Relaxed structures: Hf

In pure Hf, every Hf atom was replaced by Ti or Ta. Each began in the structure of Hf, and the atoms and the lattice relaxed within its symmetry.

Hf (P63/mmc), relaxed in revTPSS (VASP):
{"group": "P6_3/mmc", "cell": {"a": 3.164, "c": 5.0}, "sites": [["Hf", "2c", "1/3", "2/3", 0.25]]}

Hf (P63/mmc), relaxed in optB88-vdW (CP2K):
{"group": "P6_3/mmc", "cell": {"a": 3.197, "c": 5.059}, "sites": [["Hf", "2c", "1/3", "2/3", 0.25]]}

Ta (P63/mmc), unstable to distortion according to a learned potential, relaxed in revTPSS (VASP):
{"group": "P6_3/mmc", "cell": {"a": 2.878, "c": 5.069}, "sites": [["Ta", "2c", "1/3", "2/3", 0.25]]}

Ta (P63/mmc), unstable to distortion according to a learned potential, relaxed in optB88-vdW (CP2K):
{"group": "P6_3/mmc", "cell": {"a": 2.895, "c": 5.142}, "sites": [["Ta", "2c", "1/3", "2/3", 0.25]]}
